Relaxed structures from a DFT study of Ca on Si's site in Si (Fd-3m); Ca relaxed off the site

They can include metastable forms, forms that only their symmetry keeps from distorting, and reference structures, such as a clean host or a free molecule. Many lattices were held, and may come from another functional.

A supercell with the defect (1 Ca and 63 Si atoms, charge +1, net moment 1 μB), relaxed in r2SCAN:
64
Lattice="0 0 10.8796 0 -10.8796 0 10.8796 0 0" pbc="T T T"
Si 3.368 -7.513 0.643
Si 8.77 -7.411 0.575
Si 3.469 -2.11 0.575
Si 8.871 -2.01 0.643
Si 6.12 -10.201 0.673
Si 0.68 -4.761 0.673
Si 6.119 -4.761 0.665
Ca 0.678 -10.206 1.607
Si 4.758 -8.834 2.012
Si 2.047 -6.123 2.012
Si 7.46 -6.101 2.035
Si 4.779 -3.421 2.035
Si 10.193 -3.399 2.012
Si 7.481 -0.688 2.012
Si 9.689 -8.33 2.45
Si 2.554 -1.195 2.453
Si 3.469 -10.189 3.443
Si 8.771 -10.212 3.443
Si 6.114 -7.486 3.389
Si 0.692 -7.412 3.442
Si 3.395 -4.767 3.389
Si 8.845 -4.755 3.389
Si 0.669 -2.11 3.443
Si 6.125 -2.036 3.389
Si 4.758 -6.122 4.746
Si 7.481 -3.4 4.746
Si 2.023 -8.857 4.763
Si 7.438 -8.828 4.806
Si 10.187 -6.08 4.805
Si 2.053 -3.443 4.806
Si 4.801 -0.694 4.805
Si 10.216 -0.664 4.763
Si 0.68 -10.201 6.141
Si 3.398 -7.483 6.104
Si 8.835 -7.476 6.127
Si 6.12 -4.761 6.109
Si 3.405 -2.046 6.128
Si 8.841 -2.039 6.104
Si 6.12 -10.201 6.177
Si 0.68 -4.762 6.177
Si 4.736 -8.84 7.486
Si 10.192 -8.833 7.482
Si 2.041 -6.145 7.487
Si 7.473 -6.114 7.481
Si 4.767 -3.408 7.481
Si 10.198 -3.378 7.486
Si 2.048 -0.689 7.482
Si 7.503 -0.683 7.486
Si 3.377 -10.193 8.846
Si 8.862 -10.208 8.845
Si 0.688 -7.504 8.846
Si 6.101 -7.475 8.829
Si 3.405 -4.78 8.829
Si 8.834 -4.742 8.829
Si 0.672 -2.019 8.845
Si 6.139 -2.047 8.829
Si 1.991 -8.89 10.195
Si 7.456 -8.858 10.163
Si 4.755 -6.126 10.205
Si 10.217 -6.097 10.163
Si 2.022 -3.425 10.163
Si 7.484 -3.396 10.205
Si 4.783 -0.664 10.163
Si 10.246 -0.634 10.192

A supercell with the defect (1 Ca and 63 Si atoms, charge +1, net moment 1 μB), relaxed in r2SCAN:
64
Lattice="0 0 10.8796 0 -10.8796 0 10.8796 0 0" pbc="T T T"
Si 8.766 -7.407 0.612
Si 3.443 -2.084 0.603
Si 6.118 -10.194 0.677
Si 3.376 -7.489 0.655
Si 0.674 -4.758 0.677
Si 6.123 -4.763 0.673
Si 8.849 -2.016 0.654
Ca 0.919 -10.425 1.427
Si 4.755 -8.824 2.013
Si 2.038 -6.116 2.025
Si 7.453 -6.094 2.044
Si 4.774 -3.415 2.021
Si 10.182 -3.395 2.014
Si 7.475 -0.68 2.025
Si 9.869 -8.51 2.289
Si 2.676 -1.318 2.656
Si 8.781 -10.203 3.433
Si 6.107 -7.475 3.391
Si 0.682 -7.422 3.433
Si 3.395 -4.759 3.386
Si 8.834 -4.748 3.392
Si 6.119 -2.036 3.386
Si 3.462 -10.153 3.465
Si 0.631 -2.101 3.463
Si 2.011 -8.835 4.778
Si 7.442 -8.821 4.788
Si 4.75 -6.11 4.753
Si 10.181 -6.083 4.788
Si 2.038 -3.438 4.8
Si 7.47 -3.391 4.753
Si 4.799 -0.679 4.801
Si 10.194 -0.651 4.779
Si 0.673 -10.193 6.145
Si 3.396 -7.472 6.114
Si 8.826 -7.466 6.115
Si 6.111 -4.751 6.115
Si 3.395 -2.036 6.121
Si 8.831 -2.037 6.115
Si 6.135 -10.192 6.157
Si 0.672 -4.774 6.157
Si 4.748 -8.836 7.47
Si 10.178 -8.819 7.476
Si 2.037 -6.124 7.491
Si 7.466 -6.107 7.477
Si 4.752 -3.392 7.48
Si 10.196 -3.387 7.471
Si 2.039 -0.68 7.484
Si 7.485 -0.677 7.493
Si 3.391 -10.182 8.828
Si 8.839 -10.187 8.838
Si 0.666 -7.478 8.836
Si 6.1 -7.473 8.825
Si 3.397 -4.757 8.839
Si 8.833 -4.74 8.825
Si 0.661 -2.03 8.83
Si 6.116 -2.038 8.838
Si 2.03 -8.823 10.144
Si 7.453 -8.838 10.178
Si 4.755 -6.111 10.194
Si 10.197 -6.093 10.179
Si 2.008 -3.404 10.18
Si 7.471 -3.394 10.194
Si 10.187 -0.666 10.151
Si 4.764 -0.648 10.181

A supercell with the defect (1 Ca and 215 Si atoms, charge +1, net moment 1 μB), relaxed in r2SCAN:
216
Lattice="0 0 16.3194 0 -16.3194 0 16.3194 0 0" pbc="T T T"
Si 3.376 -12.954 0.649
Si 14.201 -12.84 0.596
Si 3.503 -2.143 0.597
Si 14.314 -2.016 0.65
Si 6.134 -15.65 0.675
Si 11.552 -15.637 0.677
Si 8.841 -12.921 0.675
Si 0.678 -10.192 0.677
Si 6.12 -10.207 0.679
Si 11.523 -10.163 0.668
Si 3.406 -7.486 0.675
Si 8.844 -7.484 0.676
Si 14.281 -7.481 0.676
Si 0.69 -4.774 0.675
Si 6.163 -4.803 0.667
Si 11.567 -4.76 0.679
Si 8.847 -2.046 0.675
Ca 0.58 -15.538 1.554
Si 4.769 -14.278 2.016
Si 10.195 -14.279 2.039
Si 2.05 -11.557 2.015
Si 7.482 -11.563 2.037
Si 12.874 -11.513 2.024
Si 4.763 -8.844 2.038
Si 10.186 -8.826 2.045
Si 15.639 -8.835 2.04
Si 2.046 -6.13 2.038
Si 7.5 -6.14 2.044
Si 12.923 -6.122 2.037
Si 4.819 -3.459 2.03
Si 10.204 -3.402 2.038
Si 15.638 -3.409 2.016
Si 7.491 -0.686 2.038
Si 12.917 -0.689 2.015
Si 2.462 -1.102 2.352
Si 15.061 -13.701 2.548
Si 3.47 -15.634 3.441
Si 8.843 -15.643 3.4
Si 6.122 -12.925 3.395
Si 11.554 -12.916 3.393
Si 3.401 -10.204 3.397
Si 8.838 -10.201 3.399
Si 14.276 -10.194 3.393
Si 0.684 -7.483 3.4
Si 6.125 -7.488 3.399
Si 11.561 -7.478 3.399
Si 3.41 -4.772 3.392
Si 8.848 -4.765 3.399
Si 14.285 -4.762 3.395
Si 0.674 -2.11 3.441
Si 6.133 -2.05 3.392
Si 11.564 -2.041 3.397
Si 14.2 -15.663 3.463
Si 0.704 -12.84 3.463
Si 2.034 -14.299 4.769
Si 7.484 -14.282 4.759
Si 12.87 -14.269 4.812
Si 4.764 -11.563 4.751
Si 10.197 -11.558 4.761
Si 15.629 -11.509 4.812
Si 2.043 -8.841 4.76
Si 7.481 -8.844 4.762
Si 12.918 -8.837 4.761
Si 4.767 -6.127 4.761
Si 10.204 -6.12 4.762
Si 15.643 -6.124 4.759
Si 2.057 -3.446 4.801
Si 7.487 -3.407 4.761
Si 12.923 -3.404 4.751
Si 4.807 -0.697 4.801
Si 10.201 -0.682 4.76
Si 15.659 -0.674 4.769
Si 0.683 -15.642 6.144
Si 6.153 -15.639 6.146
Si 3.407 -12.919 6.113
Si 8.839 -12.92 6.119
Si 14.278 -12.917 6.134
Si 6.121 -10.205 6.119
Si 11.56 -10.2 6.118
Si 3.407 -7.487 6.119
Si 8.843 -7.483 6.119
Si 14.28 -7.478 6.119
Si 0.68 -4.792 6.146
Si 6.125 -4.765 6.118
Si 11.565 -4.761 6.12
Si 3.407 -2.047 6.13
Si 8.847 -2.046 6.119
Si 14.279 -2.047 6.113
Si 11.525 -15.647 6.156
Si 0.688 -10.164 6.156
Si 4.761 -14.285 7.479
Si 10.18 -14.275 7.5
Si 15.637 -14.276 7.492
Si 2.04 -11.563 7.48
Si 7.48 -11.562 7.48
Si 12.914 -11.554 7.488
Si 4.763 -8.846 7.479
Si 10.201 -8.841 7.48
Si 15.635 -8.819 7.5
Si 2.05 -6.14 7.495
Si 7.484 -6.124 7.479
Si 12.922 -6.119 7.48
Si 4.769 -3.409 7.485
Si 10.206 -3.403 7.48
Si 15.645 -3.401 7.479
Si 2.049 -0.688 7.49
Si 7.5 -0.69 7.495
Si 12.923 -0.68 7.48
Si 3.406 -15.642 8.843
Si 14.28 -15.644 8.843
Si 0.685 -12.92 8.843
Si 6.12 -12.922 8.838
Si 11.556 -12.919 8.843
Si 3.405 -10.207 8.838
Si 8.841 -10.202 8.838
Si 14.279 -10.196 8.843
Si 6.124 -7.485 8.837
Si 11.562 -7.481 8.838
Si 3.407 -4.768 8.842
Si 8.845 -4.764 8.838
Si 14.282 -4.759 8.838
Si 0.683 -2.045 8.843
Si 6.129 -2.046 8.842
Si 11.568 -2.045 8.838
Si 8.84 -15.642 8.857
Si 0.683 -7.48 8.857
Si 2.042 -14.283 10.2
Si 7.474 -14.282 10.202
Si 12.918 -14.279 10.197
Si 4.762 -11.564 10.2
Si 10.198 -11.559 10.202
Si 15.64 -11.558 10.197
Si 2.044 -8.849 10.199
Si 7.482 -8.843 10.199
Si 12.919 -8.838 10.202
Si 4.766 -6.127 10.2
Si 10.203 -6.122 10.199
Si 15.642 -6.114 10.202
Si 2.045 -3.407 10.197
Si 7.487 -3.406 10.2
Si 12.925 -3.402 10.2
Si 4.767 -0.685 10.197
Si 10.209 -0.683 10.199
Si 15.643 -0.682 10.2
Si 0.684 -15.643 11.559
Si 6.124 -15.646 11.558
Si 11.562 -15.64 11.557
Si 3.403 -12.926 11.56
Si 8.836 -12.922 11.557
Si 14.28 -12.92 11.552
Si 0.681 -10.202 11.557
Si 6.122 -10.206 11.557
Si 11.56 -10.2 11.56
Si 3.406 -7.491 11.555
Si 8.844 -7.484 11.557
Si 14.282 -7.476 11.557
Si 0.686 -4.763 11.558
Si 6.128 -4.768 11.557
Si 11.566 -4.762 11.557
Si 3.408 -2.047 11.551
Si 8.851 -2.046 11.555
Si 14.286 -2.043 11.56
Si 4.764 -14.289 12.915
Si 10.197 -14.281 12.913
Si 15.637 -14.277 12.908
Si 2.04 -11.561 12.911
Si 7.477 -11.564 12.918
Si 12.921 -11.561 12.915
Si 4.763 -8.849 12.917
Si 10.201 -8.841 12.919
Si 15.641 -8.837 12.913
Si 2.045 -6.131 12.911
Si 7.485 -6.125 12.918
Si 12.924 -6.117 12.919
Si 4.766 -3.406 12.912
Si 10.209 -3.403 12.917
Si 15.649 -3.403 12.915
Si 2.049 -0.689 12.908
Si 7.491 -0.685 12.911
Si 12.922 -0.68 12.911
Si 3.396 -15.645 14.272
Si 8.844 -15.643 14.275
Si 14.293 -15.648 14.269
Si 0.689 -12.932 14.269
Si 6.117 -12.928 14.278
Si 11.554 -12.918 14.269
Si 3.4 -10.209 14.277
Si 8.838 -10.204 14.274
Si 14.278 -10.194 14.269
Si 0.684 -7.484 14.275
Si 6.125 -7.49 14.273
Si 11.564 -7.478 14.274
Si 3.411 -4.777 14.266
Si 8.85 -4.765 14.273
Si 14.288 -4.757 14.278
Si 6.137 -2.051 14.266
Si 0.685 -2.036 14.273
Si 11.57 -2.04 14.277
Si 2.014 -14.315 15.603
Si 7.485 -14.282 15.634
Si 12.904 -14.301 15.614
Si 4.758 -11.568 15.637
Si 10.196 -11.558 15.635
Si 15.661 -11.544 15.614
Si 2.045 -8.842 15.634
Si 7.481 -8.845 15.636
Si 12.919 -8.836 15.635
Si 4.769 -6.132 15.634
Si 10.206 -6.121 15.636
Si 15.642 -6.125 15.635
Si 2.033 -3.427 15.613
Si 7.492 -3.409 15.634
Si 12.928 -3.398 15.638
Si 4.787 -0.673 15.613
Si 10.202 -0.685 15.634
Si 15.676 -0.654 15.604

A supercell with the defect (1 Ca and 63 Si atoms, charge +1, net moment 1 μB), relaxed in HSE06:
64
Lattice="0 0 10.8634 0 -10.8634 0 10.8634 0 0" pbc="T T T"
Si 8.763 -7.404 0.613
Si 3.443 -2.085 0.607
Si 6.116 -10.184 0.676
Si 3.377 -7.482 0.653
Si 0.679 -4.757 0.676
Si 6.124 -4.766 0.672
Si 8.841 -2.018 0.652
Ca 0.956 -10.458 1.407
Si 4.754 -8.815 2.01
Si 2.042 -6.111 2.022
Si 7.452 -6.093 2.042
Si 4.776 -3.417 2.016
Si 10.173 -3.395 2.009
Si 7.47 -0.683 2.022
Si 9.882 -8.523 2.269
Si 2.701 -1.343 2.683
Si 8.776 -10.194 3.427
Si 6.104 -7.469 3.386
Si 0.69 -7.417 3.427
Si 3.396 -4.755 3.379
Si 8.828 -4.745 3.386
Si 6.114 -2.037 3.379
Si 3.465 -10.139 3.462
Si 0.634 -2.107 3.462
Si 4.749 -6.105 4.746
Si 7.464 -3.39 4.746
Si 2.014 -8.826 4.774
Si 7.438 -8.813 4.779
Si 10.172 -6.079 4.779
Si 2.04 -3.442 4.795
Si 4.801 -0.682 4.795
Si 10.184 -0.655 4.774
Si 0.679 -10.183 6.136
Si 6.136 -10.181 6.15
Si 3.398 -7.465 6.105
Si 8.819 -7.46 6.102
Si 0.676 -4.777 6.15
Si 6.108 -4.749 6.105
Si 3.396 -2.037 6.108
Si 8.824 -2.039 6.105
Si 4.748 -8.827 7.459
Si 10.168 -8.81 7.463
Si 2.041 -6.121 7.484
Si 7.461 -6.102 7.465
Si 4.75 -3.391 7.468
Si 10.186 -3.389 7.459
Si 2.043 -0.684 7.473
Si 7.48 -0.682 7.484
Si 3.394 -10.172 8.813
Si 8.83 -10.172 8.822
Si 0.667 -7.471 8.822
Si 6.097 -7.467 8.811
Si 3.398 -4.753 8.826
Si 8.825 -4.739 8.811
Si 0.667 -2.035 8.813
Si 6.111 -2.04 8.826
Si 2.032 -8.813 10.127
Si 10.173 -0.672 10.128
Si 7.447 -8.828 10.165
Si 4.753 -6.107 10.179
Si 10.187 -6.088 10.165
Si 2.01 -3.403 10.168
Si 7.466 -3.394 10.179
Si 4.761 -0.651 10.168

A supercell with the defect (1 Ca and 63 Si atoms, charge +1, net moment 1 μB), relaxed in PBEsol:
64
Lattice="0 0 10.8716 0 -10.8716 0 10.8716 0 0" pbc="T T T"
Si 8.845 -7.485 0.622
Si 3.482 -2.123 0.591
Si 6.146 -10.215 0.674
Si 3.419 -7.507 0.654
Si 0.703 -4.786 0.674
Si 6.128 -4.769 0.665
Si 8.867 -2.059 0.654
Ca 0.238 -9.751 1.44
Si 4.788 -8.845 2.019
Si 2.07 -6.14 2.025
Si 7.503 -6.143 2.012
Si 10.205 -3.428 2.019
Si 7.5 -0.71 2.025
Si 4.794 -3.435 2.05
Si 2.309 -0.948 2.178
Si 9.366 -8.006 2.877
Si 3.435 -10.184 3.396
Si 6.154 -7.504 3.381
Si 3.418 -4.785 3.385
Si 8.865 -4.794 3.381
Si 0.672 -2.075 3.396
Si 6.145 -2.058 3.385
Si 8.776 -10.241 3.461
Si 0.73 -7.416 3.46
Si 4.785 -6.144 4.742
Si 7.504 -3.426 4.742
Si 2.047 -8.85 4.767
Si 7.45 -8.861 4.801
Si 10.221 -6.09 4.801
Si 2.079 -3.433 4.77
Si 4.793 -0.719 4.77
Si 10.21 -0.687 4.767
Si 0.699 -10.211 6.126
Si 3.426 -7.501 6.105
Si 8.862 -7.502 6.101
Si 6.142 -4.782 6.1
Si 3.419 -2.059 6.108
Si 8.86 -2.066 6.106
Si 6.095 -10.212 6.162
Si 0.7 -4.735 6.162
Si 4.751 -8.849 7.5
Si 10.209 -8.849 7.478
Si 2.076 -6.134 7.464
Si 7.5 -6.14 7.464
Si 4.785 -3.425 7.461
Si 10.208 -3.391 7.5
Si 2.064 -0.704 7.465
Si 7.493 -0.716 7.464
Si 3.411 -10.229 8.835
Si 8.869 -10.223 8.829
Si 0.712 -7.509 8.83
Si 6.14 -7.5 8.825
Si 3.434 -4.792 8.815
Si 8.86 -4.78 8.825
Si 0.717 -2.051 8.835
Si 6.152 -2.074 8.815
Si 2.08 -8.872 10.169
Si 7.493 -8.863 10.172
Si 4.791 -6.129 10.179
Si 10.223 -6.134 10.172
Si 2.054 -3.454 10.165
Si 7.489 -3.431 10.179
Si 4.814 -0.695 10.165
Si 10.231 -0.72 10.168
